Relaxed structures from a DFT study of Hf on Zr's site in ZrO2 (Pca21)

They can include metastable forms and reference structures, such as a clean host or a free molecule. Learned potentials proposed many of the starting structures, and made any amorphous part.

A periodic cell (HfO64Zr31), relaxed in r2SCAN:
96
Lattice="10.5722 0 0 5.2861 -10.1442 0 5.2861 0 -10.1948" pbc="T T T"
Hf 10.742 -8.965 -10.193
O 14.642 -9.96 -8.916
O 19.939 -9.945 -8.926
O 12.003 -5.257 -8.914
O 17.289 -5.259 -8.916
O 9.361 -4.887 -8.913
O 14.645 -4.888 -8.915
O 6.707 -0.179 -8.926
O 12.002 -0.186 -8.917
O 11.275 -7.956 -8.391
O 16.566 -7.954 -8.372
O 8.634 -7.257 -8.36
O 13.923 -7.264 -8.368
O 5.996 -2.88 -8.372
O 11.282 -2.881 -8.369
O 8.638 -2.19 -8.37
O 13.925 -2.185 -8.371
Zr 13.05 -8.96 -7.652
Zr 18.341 -8.96 -7.651
Zr 5.126 -1.18 -7.653
Zr 10.416 -6.26 -7.65
Zr 15.699 -6.255 -7.647
Zr 7.768 -3.889 -7.648
Zr 13.056 -3.888 -7.648
Zr 10.413 -1.183 -7.648
O 9.144 -9.958 -6.368
O 14.429 -9.957 -6.368
O 6.502 -5.259 -6.365
O 11.787 -5.257 -6.366
O 9.144 -4.886 -6.366
O 14.43 -4.886 -6.365
O 6.501 -0.186 -6.369
O 11.788 -0.186 -6.367
O 7.22 -7.954 -5.821
O 12.503 -7.951 -5.831
O 9.864 -7.263 -5.822
O 15.149 -7.263 -5.822
O 7.221 -2.883 -5.821
O 12.507 -2.882 -5.822
O 4.579 -2.189 -5.823
O 9.865 -2.19 -5.823
Zr 10.734 -8.96 -5.099
Zr 16.02 -8.96 -5.1
Zr 8.091 -6.257 -5.098
Zr 13.378 -6.256 -5.1
Zr 5.446 -3.888 -5.098
Zr 10.734 -3.889 -5.098
Zr 8.092 -1.186 -5.1
Zr 13.378 -1.187 -5.099
O 9.359 -9.959 -3.818
O 14.644 -9.959 -3.818
O 6.715 -5.259 -3.816
O 12.002 -5.259 -3.818
O 9.359 -4.888 -3.817
O 14.647 -4.89 -3.815
O 6.717 -0.185 -3.82
O 12.004 -0.186 -3.818
O 5.997 -7.955 -3.274
O 11.285 -7.954 -3.274
O 8.638 -7.264 -3.269
O 13.926 -7.265 -3.273
O 5.998 -2.882 -3.273
O 11.285 -2.882 -3.272
O 3.356 -2.193 -3.273
O 8.64 -2.19 -3.27
Zr 10.413 -6.258 -2.551
Zr 13.056 -3.89 -2.55
Zr 5.127 -1.185 -2.552
Zr 7.766 -8.962 -2.549
Zr 13.059 -8.96 -2.549
Zr 5.126 -6.262 -2.544
Zr 7.77 -3.889 -2.549
Zr 10.416 -1.18 -2.55
O 9.145 -9.962 -1.269
O 14.443 -9.947 -1.261
O 6.502 -5.261 -1.267
O 11.788 -5.262 -1.268
O 3.86 -4.893 -1.267
O 9.144 -4.889 -1.267
O 1.21 -0.178 -1.262
O 6.507 -0.188 -1.271
O 7.207 -7.963 -0.716
O 12.503 -7.956 -0.724
O 4.578 -7.282 -0.717
O 9.859 -7.267 -0.725
O 1.934 -2.883 -0.725
O 7.222 -2.882 -0.722
O 4.578 -2.192 -0.726
O 9.864 -2.192 -0.727
Zr 10.734 -8.962 -0.002
Zr 8.087 -6.262 -0.001
Zr 13.383 -6.264 0.001
Zr 5.449 -3.889 0
Zr 10.734 -3.891 -0.001
Zr 2.804 -1.187 -0.003
Zr 8.097 -1.182 -0.003

A periodic cell (HfO64Zr31, charge +2), relaxed in r2SCAN:
96
Lattice="10.5722 0 0 5.2861 -10.1442 0 5.2861 0 -10.1948" pbc="T T T"
Zr 13.429 -6.109 -10.17
Zr 10.724 -3.91 -10.193
Zr 16.003 -3.826 -10.185
Zr 13.34 -1.195 -10.178
Zr 18.509 -6.185 -10.111
Hf 10.707 -9.221 -10.039
O 14.652 -9.958 -8.921
O 11.965 -5.277 -8.912
O 17.244 -5.219 -8.883
O 9.321 -4.895 -8.91
O 14.622 -4.873 -8.909
O 6.723 -0.23 -8.907
O 11.989 -0.166 -8.911
O 19.904 -10.042 -8.846
O 8.712 -7.347 -8.533
O 11.268 -8.025 -8.351
O 16.598 -7.896 -8.432
O 13.914 -7.267 -8.408
O 11.263 -2.888 -8.389
O 8.638 -2.184 -8.374
O 13.901 -2.22 -8.351
O 5.982 -2.892 -8.334
Zr 10.409 -6.285 -7.659
Zr 18.335 -8.967 -7.643
Zr 13.057 -8.949 -7.627
Zr 15.67 -6.26 -7.62
Zr 7.777 -3.859 -7.613
Zr 13.017 -3.889 -7.621
Zr 5.109 -1.242 -7.568
Zr 10.405 -1.191 -7.638
O 14.425 -9.965 -6.361
O 6.493 -5.258 -6.367
O 11.766 -5.276 -6.35
O 9.137 -4.912 -6.368
O 14.409 -4.895 -6.359
O 6.498 -0.188 -6.354
O 11.778 -0.188 -6.367
O 9.122 -9.969 -6.341
O 7.197 -7.936 -5.896
O 9.83 -7.291 -5.868
O 12.502 -7.95 -5.814
O 15.125 -7.266 -5.833
O 7.21 -2.868 -5.811
O 12.478 -2.888 -5.82
O 4.549 -2.196 -5.786
O 9.843 -2.207 -5.82
Zr 10.729 -8.962 -5.106
Zr 16.009 -8.961 -5.113
Zr 8.086 -6.274 -5.115
Zr 13.359 -6.256 -5.076
Zr 5.445 -3.888 -5.115
Zr 10.719 -3.895 -5.086
Zr 8.087 -1.169 -5.085
Zr 13.351 -1.202 -5.093
O 9.338 -9.956 -3.815
O 14.644 -9.944 -3.802
O 12 -5.256 -3.791
O 6.713 -5.235 -3.848
O 9.343 -4.891 -3.814
O 14.633 -4.845 -3.821
O 6.699 -0.181 -3.813
O 11.985 -0.192 -3.825
O 6.079 -7.921 -3.378
O 11.299 -7.929 -3.289
O 8.649 -7.278 -3.295
O 6 -2.87 -3.283
O 14.001 -7.27 -3.239
O 11.29 -2.881 -3.246
O 3.333 -2.185 -3.246
O 8.651 -2.157 -3.243
Zr 5.213 -6.205 -2.676
Zr 7.781 -9.002 -2.631
Zr 13.052 -8.95 -2.56
Zr 10.397 -6.251 -2.559
Zr 7.767 -3.856 -2.563
Zr 5.123 -1.188 -2.56
Zr 13.058 -3.9 -2.526
Zr 10.414 -1.173 -2.547
O 9.122 -9.933 -1.261
O 6.541 -5.202 -1.307
O 3.877 -5.12 -1.254
O 9.171 -4.814 -1.264
O 1.247 -0.163 -1.256
O 6.49 -0.17 -1.261
O 14.438 -9.891 -1.208
O 11.734 -5.246 -1.241
O 12.538 -7.903 -0.755
O 6.915 -7.777 -0.76
O 5.442 -7.43 -0.847
O 9.718 -7.3 -0.76
O 4.562 -2.238 -0.759
O 1.958 -2.92 -0.69
O 7.221 -2.876 -0.714
O 9.889 -2.109 -0.683
Zr 10.73 -8.953 -0.001
Zr 2.838 -1.202 -0.008

A periodic cell (HfO64Zr31, charge +2), relaxed in r2SCAN:
96
Lattice="10.5722 0 0 5.2861 -10.1442 0 5.2861 0 -10.1948" pbc="T T T"
Zr 16.097 -9.121 -10.172
Zr 10.712 -3.882 -10.175
Zr 13.383 -1.26 -10.186
Zr 8.094 -1.176 -10.193
Hf 10.606 -9.047 -10.125
Zr 13.351 -6.042 -10.01
O 14.632 -9.954 -8.914
O 19.928 -9.991 -8.888
O 17.325 -5.273 -8.917
O 9.374 -4.927 -8.908
O 14.676 -4.86 -8.893
O 6.681 -0.174 -8.916
O 12.006 -0.207 -8.909
O 11.993 -5.155 -8.825
O 11.432 -7.821 -8.666
O 8.721 -7.351 -8.451
O 16.596 -7.957 -8.421
O 6.017 -2.899 -8.38
O 11.282 -2.846 -8.356
O 8.638 -2.197 -8.395
O 13.966 -7.226 -8.331
O 13.936 -2.186 -8.339
Zr 13.075 -8.958 -7.664
Zr 18.339 -8.97 -7.62
Zr 10.434 -6.263 -7.645
Zr 15.737 -6.28 -7.623
Zr 7.782 -3.891 -7.638
Zr 13.065 -3.828 -7.558
Zr 5.158 -1.227 -7.615
Zr 10.397 -1.194 -7.617
O 9.153 -9.979 -6.365
O 6.521 -5.26 -6.355
O 9.157 -4.897 -6.367
O 14.445 -4.899 -6.351
O 6.51 -0.17 -6.368
O 11.785 -0.189 -6.357
O 14.425 -9.95 -6.348
O 11.783 -5.254 -6.337
O 12.47 -7.916 -5.924
O 9.855 -7.31 -5.927
O 7.213 -7.955 -5.846
O 15.168 -7.278 -5.812
O 7.219 -2.873 -5.824
O 12.495 -2.884 -5.785
O 4.583 -2.224 -5.819
O 9.854 -2.198 -5.824
Zr 10.747 -8.956 -5.113
Zr 16.024 -8.97 -5.073
Zr 8.104 -6.269 -5.116
Zr 13.39 -6.269 -5.111
Zr 5.463 -3.918 -5.081
Zr 10.727 -3.884 -5.09
Zr 8.1 -1.192 -5.081
Zr 13.396 -1.198 -5.109
O 9.382 -9.998 -3.845
O 14.673 -9.978 -3.785
O 6.741 -5.286 -3.799
O 12.004 -5.273 -3.813
O 9.365 -4.899 -3.821
O 14.65 -4.908 -3.808
O 6.728 -0.189 -3.812
O 12.015 -0.243 -3.815
O 8.753 -7.324 -3.402
O 6.102 -7.955 -3.251
O 11.326 -7.942 -3.322
O 13.965 -7.314 -3.317
O 3.381 -2.22 -3.287
O 6.03 -2.928 -3.25
O 11.283 -2.898 -3.25
O 8.668 -2.209 -3.245
Zr 7.877 -9.028 -2.68
Zr 13.068 -8.978 -2.552
Zr 5.138 -6.287 -2.558
Zr 10.446 -6.232 -2.628
Zr 13.071 -3.898 -2.559
Zr 5.146 -1.233 -2.563
Zr 7.79 -3.917 -2.538
Zr 10.439 -1.187 -2.522
O 9.199 -10.045 -1.311
O 11.78 -5.294 -1.261
O 3.856 -4.923 -1.256
O 9.186 -4.93 -1.251
O 6.544 -0.272 -1.262
O 6.529 -10.083 -1.248
O 14.404 -9.985 -1.23
O 6.505 -5.336 -1.202
O 8.147 -7.82 -0.859
O 12.371 -7.926 -0.777
O 9.603 -7.471 -0.798
O 4.603 -7.363 -0.788
O 1.928 -2.838 -0.768
O 7.257 -2.968 -0.689
O 4.586 -2.216 -0.722
O 9.904 -2.173 -0.693
Zr 13.395 -6.288 -0.006
Zr 10.779 -3.893 -0.005

A periodic cell (HfO128Zr63), relaxed in r2SCAN:
192
Lattice="0 10.1442 10.1948 0 10.1442 -10.1948 -10.5722 10.1442 0" pbc="T T T"
O -1.203 10.345 -8.925
O -3.859 15.029 -8.914
O -6.502 15.403 -8.914
O -9.154 20.112 -8.925
O -1.94 13.031 -8.361
O -7.224 18.101 -8.371
Zr -0.163 8.963 -7.651
Zr -2.804 11.33 -7.649
Zr -5.448 14.031 -7.647
Zr -8.091 16.401 -7.646
O -1.427 10.33 -6.369
O -4.073 15.03 -6.366
O -6.715 15.403 -6.365
O -9.358 20.104 -6.372
O -0.709 7.954 -5.822
O -3.352 12.334 -5.82
O -5.996 13.026 -5.819
O -0.707 13.023 -5.821
O -8.639 17.407 -5.82
O -3.352 17.407 -5.821
O -5.995 18.097 -5.822
O -8.642 22.481 -5.83
Zr -2.481 8.96 -5.1
Zr -5.125 11.329 -5.099
Zr -7.769 14.032 -5.098
Zr -2.482 14.031 -5.103
Zr -10.412 16.4 -5.097
Zr -5.124 16.4 -5.099
Zr -7.767 19.103 -5.101
Zr -10.411 21.471 -5.099
O -1.214 5.254 -3.814
O -3.859 9.957 -3.817
O -6.502 10.33 -3.817
O -1.215 10.329 -3.818
O -9.145 15.028 -3.814
O -3.857 15.03 -3.816
O -6.5 15.402 -3.817
O -1.215 15.402 -3.817
O -9.144 20.102 -3.819
O -3.858 20.102 -3.816
O -6.501 20.474 -3.819
O -9.145 25.174 -3.817
O -1.934 7.951 -3.274
O -4.578 12.335 -3.272
O -7.223 13.025 -3.269
O -1.935 13.025 -3.274
O -9.863 17.407 -3.271
O -4.577 17.407 -3.273
O -7.22 18.097 -3.274
O -1.935 18.099 -3.271
O -9.863 22.479 -3.274
O -7.221 23.169 -3.275
Zr -0.162 8.959 -2.55
Zr -2.805 11.329 -2.551
Zr -8.09 16.4 -2.55
Zr -8.09 21.472 -2.55
Zr -0.163 3.88 -2.543
Zr -2.803 6.253 -2.548
Zr -5.449 8.959 -2.549
Zr -8.095 11.328 -2.546
Zr -5.448 14.032 -2.549
Zr -0.163 14.031 -2.55
Zr -2.805 16.402 -2.549
Zr -5.447 19.104 -2.55
O -1.425 5.251 -1.265
O -4.072 9.957 -1.269
O -6.717 10.33 -1.268
O -1.428 10.33 -1.269
O -9.358 15.027 -1.267
O -4.073 15.031 -1.268
O -6.715 15.401 -1.268
O -1.428 15.403 -1.267
O -9.358 20.102 -1.269
O -4.069 20.101 -1.27
O -6.713 20.475 -1.268
O -9.358 25.175 -1.269
O -0.707 2.86 -0.712
O -3.351 7.262 -0.724
O -5.996 7.952 -0.722
O -0.71 7.952 -0.724
O -8.654 12.328 -0.713
O -3.354 12.336 -0.724
O -6.001 13.022 -0.723
O -0.71 13.025 -0.723
O -8.638 17.407 -0.724
O -3.351 17.409 -0.722
O -5.995 18.098 -0.723
O -0.709 18.098 -0.724
O -8.639 22.479 -0.725
O -3.353 22.479 -0.723
O -5.997 23.169 -0.723
O -8.639 27.554 -0.726
Zr -2.478 3.882 0.001
Zr -5.122 6.254 -0.002
Zr -7.769 8.962 -0.004
Zr -2.482 8.959 -0.003
Hf -10.401 11.323 0.002
Zr -5.125 11.326 -0.003
Zr -7.771 14.029 -0.003
Zr -2.482 14.033 -0.002
Zr -10.41 16.401 0
Zr -5.125 16.401 -0.001
Zr -7.768 19.104 -0.002
Zr -2.478 19.111 -0.007
Zr -10.411 21.473 -0.002
Zr -5.122 21.473 -0.003
Zr -7.768 24.175 -0.003
Zr -10.411 26.545 -0.003
O -1.211 5.258 1.281
O -3.859 9.957 1.28
O -6.503 10.331 1.28
O -1.216 10.329 1.28
O -9.143 15.029 1.281
O -3.858 15.031 1.281
O -6.501 15.4 1.28
O -1.214 15.405 1.281
O -9.145 20.102 1.281
O -3.855 20.102 1.28
O -6.5 20.474 1.28
O -9.145 25.175 1.281
O -4.579 7.263 1.825
O -1.935 7.953 1.824
O -9.871 12.332 1.802
O -4.579 12.335 1.824
O -7.223 13.026 1.826
O -1.935 13.026 1.824
O -9.863 17.408 1.825
O -4.577 17.407 1.826
O -7.22 18.098 1.824
O -1.934 18.106 1.822
O -9.864 22.479 1.825
O -4.579 22.477 1.826
O -7.221 23.17 1.824
O -9.863 27.554 1.823
Zr -0.162 3.885 2.546
Zr -2.804 6.254 2.547
Zr -5.448 8.96 2.547
Zr -0.163 8.959 2.548
Zr -8.091 11.328 2.543
Zr -2.805 11.329 2.547
Zr -5.448 14.033 2.549
Zr -0.162 14.032 2.548
Zr -8.09 16.4 2.546
Zr -2.804 16.404 2.547
Zr -5.447 19.104 2.548
Zr -8.09 21.473 2.547
O -1.428 5.258 3.83
O -4.073 9.958 3.829
O -6.715 10.331 3.828
O -1.428 10.331 3.83
O -9.358 15.029 3.828
O -4.071 15.031 3.828
O -6.714 15.404 3.829
O -1.428 15.404 3.83
O -9.358 20.102 3.829
O -4.071 20.102 3.829
O -6.714 20.474 3.829
O -9.359 25.175 3.83
O -0.71 7.954 4.375
O -3.352 12.335 4.373
O -5.996 13.026 4.374
O -0.709 13.025 4.374
O -8.638 17.406 4.374
O -3.351 17.408 4.373
O -5.995 18.097 4.375
O -8.638 22.479 4.374
Zr -2.482 8.96 5.097
Zr -5.124 11.329 5.096
Zr -7.768 14.033 5.094
Zr -2.481 14.031 5.096
Zr -10.412 16.401 5.095
Zr -5.123 16.4 5.097
Zr -7.768 19.104 5.095
Zr -10.41 21.473 5.095
O -1.214 10.331 6.379
O -3.857 15.029 6.378
O -6.5 15.402 6.378
O -9.144 20.1 6.381
O -4.576 12.335 6.923
O -1.935 13.024 6.923
O -9.863 17.407 6.922
O -4.577 17.406 6.924
O -7.221 18.097 6.922
O -9.863 22.477 6.921
Zr -0.161 8.961 7.646
Zr -2.802 11.327 7.649
Zr -5.446 14.03 7.646
Zr -8.09 16.4 7.643
O -1.412 10.342 8.933
O -4.071 15.029 8.926
O -6.714 15.402 8.926
O -9.369 20.111 8.932

A periodic cell (HfO128Zr63, charge +2), relaxed in r2SCAN:
192
Lattice="0 10.1442 10.1948 0 10.1442 -10.1948 -10.5722 10.1442 0" pbc="T T T"
O -3.884 15.066 -8.88
O -6.502 15.4 -8.911
O -9.141 20.055 -8.908
O -1.223 10.241 -8.844
O -1.846 12.946 -8.522
O -7.208 18.085 -8.398
Zr -8.083 16.391 -7.659
Zr -0.162 8.881 -7.571
Zr -2.796 11.323 -7.631
Zr -5.461 14.035 -7.636
O -4.078 15.042 -6.358
O -6.718 15.401 -6.362
O -9.358 20.107 -6.363
O -1.443 10.314 -6.338
O -3.368 12.352 -5.86
O -0.737 12.999 -5.872
O -0.724 7.947 -5.788
O -6 13.022 -5.836
O -8.647 17.427 -5.847
O -3.345 17.41 -5.796
O -5.999 18.098 -5.826
O -8.644 22.49 -5.827
Zr -2.504 8.954 -5.075
Zr -5.123 11.332 -5.11
Zr -7.764 14.013 -5.122
Zr -2.491 14.036 -5.1
Zr -10.391 16.401 -5.125
Zr -5.133 16.407 -5.091
Zr -7.764 19.117 -5.1
Zr -10.42 21.468 -5.099
O -9.129 15.054 -3.852
O -1.203 5.299 -3.823
O -3.873 9.967 -3.815
O -6.52 10.338 -3.834
O -1.221 10.328 -3.805
O -3.869 15.026 -3.816
O -6.507 15.397 -3.815
O -1.225 15.399 -3.824
O -9.145 20.107 -3.821
O -3.848 20.107 -3.814
O -6.491 20.491 -3.821
O -9.147 25.178 -3.825
O -1.946 7.95 -3.253
O -4.579 12.341 -3.289
O -7.218 13.015 -3.291
O -1.936 13.017 -3.292
O -9.844 17.416 -3.291
O -4.576 17.41 -3.261
O -7.203 18.128 -3.272
O -9.86 22.488 -3.288
O -7.205 23.173 -3.271
O -1.927 18.107 -3.249
Zr -0.058 3.942 -2.681
Zr -5.444 8.959 -2.57
Zr -0.163 8.957 -2.557
Zr -8.081 11.287 -2.645
Zr -5.453 14.031 -2.561
Zr -0.164 14.028 -2.553
Zr -8.073 16.444 -2.56
Zr -2.807 16.393 -2.563
Zr -8.089 21.475 -2.557
Zr -2.786 6.243 -2.519
Zr -2.808 11.333 -2.542
Zr -5.431 19.127 -2.549
O -1.394 5.022 -1.258
O -4.087 9.953 -1.266
O -1.438 10.314 -1.26
O -6.745 10.367 -1.277
O -4.072 15.017 -1.265
O -9.306 15.094 -1.311
O -1.427 15.412 -1.271
O -6.667 15.457 -1.271
O -9.361 20.1 -1.273
O -4.037 20.124 -1.263
O -6.699 20.493 -1.275
O -9.361 25.172 -1.277
O -0.734 7.89 -0.76
O -8.959 12.527 -0.77
O -10.42 12.869 -0.835
O -6.157 12.983 -0.756
O -3.328 7.225 -0.693
O -5.983 7.977 -0.739
O -3.41 12.356 -0.739
O -0.734 13.011 -0.743
O -8.624 17.421 -0.71
O -3.337 17.4 -0.729
O -5.972 18.129 -0.712
O -0.691 18.127 -0.696
O -8.637 22.48 -0.731
O -3.226 22.514 -0.741
O -5.956 23.176 -0.721
O -8.643 27.555 -0.731
Zr -5.153 6.285 0.011
Zr -7.744 8.941 -0.018
Zr -2.491 8.959 0.001
Zr -5.14 11.328 -0.002
Zr -2.485 14.035 -0.004
Zr -7.709 14.184 0.023
Zr -10.405 16.394 -0.001
Zr -5.097 16.428 -0.01
Zr -7.755 19.12 -0.006
Zr -2.489 19.08 0.016
Zr -10.412 21.471 -0.007
Zr -5.097 21.48 -0.003
Zr -7.764 24.171 -0.009
Zr -10.413 26.531 -0.005
Zr -2.609 3.961 0.084
Hf -10.428 11.068 0.156
O -1.238 5.253 1.282
O -3.867 9.967 1.273
O -6.516 10.334 1.277
O -1.216 10.323 1.276
O -9.161 15.024 1.28
O -3.872 15.025 1.285
O -6.514 15.43 1.275
O -1.218 15.388 1.274
O -9.141 20.1 1.271
O -3.84 20.117 1.291
O -6.473 20.489 1.269
O -9.141 25.166 1.264
O -4.574 7.282 1.833
O -1.934 7.967 1.828
O -9.865 12.271 1.827
O -4.589 12.338 1.819
O -7.233 13.039 1.791
O -1.936 13.017 1.817
O -9.872 17.4 1.816
O -4.571 17.413 1.817
O -7.226 18.117 1.844
O -1.936 18.058 1.835
O -9.862 22.474 1.814
O -4.516 22.531 1.781
O -7.205 23.165 1.816
O -9.869 27.518 1.839
Zr -0.152 3.865 2.537
Zr -0.158 8.964 2.544
Zr -2.804 11.327 2.543
Zr -0.158 14.025 2.537
Zr -5.441 19.105 2.544
Zr -8.084 21.467 2.53
Zr -2.797 6.297 2.583
Zr -5.451 8.972 2.551
Zr -8.081 11.348 2.568
Zr -5.447 14.03 2.558
Zr -8.101 16.422 2.565
Zr -2.81 16.378 2.555
O -1.428 5.237 3.821
O -4.064 9.96 3.831
O -6.71 10.334 3.831
O -1.421 10.333 3.83
O -9.363 15.025 3.822
O -4.069 15.018 3.847
O -6.714 15.403 3.825
O -1.423 15.395 3.83
O -9.347 20.089 3.82
O -4.072 20.108 3.83
O -6.706 20.472 3.818
O -9.346 25.167 3.813
O -8.631 22.469 4.335
O -0.715 7.944 4.367
O -3.339 12.339 4.377
O -6 13.017 4.362
O -0.7 13.035 4.377
O -8.646 17.398 4.374
O -3.356 17.404 4.374
O -5.99 18.095 4.379
Zr -2.471 8.969 5.106
Zr -5.111 11.332 5.1
Zr -7.766 14.038 5.098
Zr -2.472 14.028 5.108
Zr -10.421 16.39 5.092
Zr -5.114 16.399 5.106
Zr -7.758 19.09 5.07
Zr -10.406 21.469 5.068
O -1.196 10.33 6.396
O -3.834 15.03 6.405
O -6.494 15.405 6.378
O -9.143 20.083 6.364
O -9.788 22.503 6.82
O -4.53 12.351 6.922
O -9.867 17.408 6.922
O -4.554 17.405 6.938
O -7.214 18.101 6.919
O -1.839 13.02 6.951
Zr -2.772 11.335 7.637
Zr -5.443 14.035 7.644
Zr -8.093 16.397 7.638
Zr -0.154 8.948 7.652
O -6.722 15.41 8.929
O -9.331 20.139 8.935
O -1.392 10.374 8.992
O -4.102 15.053 8.954

A periodic cell (HfO64Zr31, charge +2), relaxed in HSE06:
96
Lattice="10.5722 0 0 5.2861 -10.1442 0 5.2861 0 -10.1948" pbc="T T T"
Zr 16.015 -8.948 -10.183
Zr 13.436 -6.115 -10.153
Zr 10.724 -3.902 -10.18
Zr 16.003 -3.823 -10.177
Zr 13.34 -1.198 -10.165
Zr 18.503 -6.183 -10.103
Hf 10.712 -9.215 -10.026
O 14.669 -9.97 -8.916
O 11.979 -5.259 -8.909
O 17.259 -5.206 -8.875
O 9.334 -4.907 -8.907
O 14.635 -4.893 -8.907
O 6.738 -0.212 -8.904
O 12.006 -0.15 -8.905
O 19.919 -10.061 -8.835
O 8.731 -7.367 -8.562
O 11.291 -8.004 -8.358
O 16.609 -7.879 -8.449
O 13.927 -7.282 -8.42
O 5.992 -2.874 -8.351
O 11.275 -2.868 -8.404
O 8.649 -2.2 -8.389
O 13.912 -2.243 -8.366
Zr 18.335 -8.962 -7.633
Zr 13.057 -8.941 -7.613
Zr 10.402 -6.286 -7.648
Zr 15.672 -6.266 -7.608
Zr 7.775 -3.853 -7.602
Zr 13.014 -3.884 -7.608
Zr 5.107 -1.25 -7.552
Zr 10.402 -1.195 -7.628
O 14.407 -9.979 -6.353
O 6.472 -5.239 -6.357
O 9.114 -4.926 -6.361
O 14.39 -4.912 -6.356
O 11.761 -0.172 -6.364
O 9.103 -9.986 -6.331
O 11.745 -5.262 -6.345
O 6.478 -0.17 -6.348
O 17.757 -7.917 -5.918
O 9.816 -7.31 -5.891
O 15.11 -7.286 -5.853
O 12.491 -7.936 -5.823
O 12.464 -2.874 -5.831
O 7.19 -2.846 -5.831
O 4.532 -2.217 -5.805
O 9.83 -2.222 -5.834
Zr 10.728 -8.957 -5.094
Zr 16.008 -8.956 -5.105
Zr 8.086 -6.282 -5.104
Zr 13.359 -6.261 -5.065
Zr 5.445 -3.884 -5.1
Zr 10.716 -3.891 -5.073
Zr 8.085 -1.173 -5.074
Zr 13.35 -1.208 -5.083
O 9.347 -9.968 -3.805
O 14.658 -9.96 -3.795
O 6.722 -5.229 -3.835
O 12.017 -5.242 -3.785
O 9.357 -4.909 -3.806
O 14.65 -4.862 -3.818
O 6.711 -0.166 -3.808
O 11.999 -0.18 -3.822
O 6.091 -7.907 -3.404
O 11.31 -7.912 -3.305
O 8.665 -7.303 -3.319
O 14.016 -7.285 -3.254
O 6.012 -2.854 -3.297
O 11.299 -2.869 -3.259
O 3.346 -2.203 -3.263
O 8.661 -2.177 -3.265
Zr 5.218 -6.204 -2.673
Zr 7.784 -9.006 -2.631
Zr 13.05 -8.944 -2.549
Zr 10.396 -6.259 -2.545
Zr 7.765 -3.85 -2.546
Zr 13.057 -3.897 -2.515
Zr 5.125 -1.19 -2.546
Zr 10.41 -1.182 -2.537
O 9.108 -9.947 -1.257
O 6.523 -5.176 -1.301
O 3.86 -5.131 -1.252
O 9.154 -4.83 -1.254
O 1.235 -0.161 -1.255
O 6.474 -0.152 -1.256
O 14.426 -9.904 -1.199
O 11.722 -5.231 -1.235
O 5.487 -7.434 -0.856
O 12.537 -7.886 -0.775
O 6.906 -7.756 -0.793
O 9.722 -7.308 -0.772
O 4.549 -2.249 -0.771
O 1.943 -2.904 -0.705
O 7.207 -2.85 -0.732
O 9.871 -2.134 -0.704
Zr 2.838 -1.207 0

A periodic cell (HfO64Zr31), relaxed in HSE06:
96
Lattice="10.5722 0 0 5.2861 -10.1442 0 5.2861 0 -10.1948" pbc="T T T"
Hf 10.743 -8.964 -10.19
Zr 16.024 -8.959 -10.188
Zr 13.383 -6.261 -10.186
Zr 18.667 -6.263 -10.184
Zr 10.739 -3.884 -10.186
Zr 16.024 -3.887 -10.187
Zr 8.099 -1.189 -10.187
Zr 13.382 -1.187 -10.19
O 14.658 -9.974 -8.913
O 19.944 -9.97 -8.913
O 12.016 -5.243 -8.912
O 17.3 -5.241 -8.913
O 9.375 -4.901 -8.913
O 14.658 -4.899 -8.911
O 6.727 -0.17 -8.916
O 12.015 -0.172 -8.914
O 11.288 -7.937 -8.39
O 16.575 -7.941 -8.382
O 8.643 -7.272 -8.374
O 13.932 -7.276 -8.38
O 6.006 -2.866 -8.382
O 11.291 -2.867 -8.38
O 8.647 -2.206 -8.382
O 13.934 -2.201 -8.382
Zr 13.054 -8.957 -7.639
Zr 18.336 -8.956 -7.637
Zr 10.407 -6.26 -7.636
Zr 15.696 -6.261 -7.639
Zr 7.766 -3.887 -7.637
Zr 13.05 -3.882 -7.639
Zr 5.123 -1.187 -7.639
Zr 10.408 -1.187 -7.637
O 9.131 -9.973 -6.367
O 14.417 -9.972 -6.364
O 6.486 -5.244 -6.364
O 11.775 -5.243 -6.365
O 9.13 -4.899 -6.362
O 14.416 -4.899 -6.364
O 6.488 -0.172 -6.368
O 11.773 -0.173 -6.364
O 7.211 -7.939 -5.831
O 12.494 -7.937 -5.84
O 9.857 -7.278 -5.831
O 15.141 -7.276 -5.833
O 7.212 -2.868 -5.832
O 12.499 -2.867 -5.833
O 4.57 -2.207 -5.833
O 9.856 -2.204 -5.833
Zr 10.738 -8.96 -5.088
Zr 16.024 -8.956 -5.09
Zr 8.094 -6.26 -5.091
Zr 13.382 -6.261 -5.089
Zr 5.452 -3.886 -5.087
Zr 10.737 -3.885 -5.091
Zr 8.096 -1.189 -5.089
Zr 13.383 -1.188 -5.091
O 9.373 -9.975 -3.817
O 14.66 -9.974 -3.816
O 6.731 -5.244 -3.815
O 12.015 -5.244 -3.818
O 9.374 -4.902 -3.815
O 14.658 -4.902 -3.816
O 6.73 -0.172 -3.818
O 12.015 -0.174 -3.816
O 6.006 -7.94 -3.285
O 11.292 -7.939 -3.286
O 8.648 -7.278 -3.283
O 13.933 -7.28 -3.285
O 6.006 -2.868 -3.284
O 11.293 -2.869 -3.286
O 3.364 -2.209 -3.287
O 8.649 -2.206 -3.285
Zr 7.765 -8.958 -2.542
Zr 13.052 -8.959 -2.539
Zr 5.122 -6.262 -2.54
Zr 10.409 -6.261 -2.539
Zr 7.767 -3.884 -2.54
Zr 13.051 -3.886 -2.541
Zr 5.124 -1.188 -2.542
Zr 10.409 -1.19 -2.542
O 9.132 -9.975 -1.269
O 14.422 -9.972 -1.268
O 6.488 -5.246 -1.266
O 11.773 -5.244 -1.268
O 3.845 -4.904 -1.266
O 9.131 -4.901 -1.267
O 1.204 -0.178 -1.274
O 6.49 -0.175 -1.269
O 7.211 -7.94 -0.733
O 12.494 -7.94 -0.735
O 4.562 -7.277 -0.735
O 9.852 -7.28 -0.736
O 1.927 -2.868 -0.736
O 7.212 -2.869 -0.734
O 4.569 -2.207 -0.738
O 9.855 -2.206 -0.737
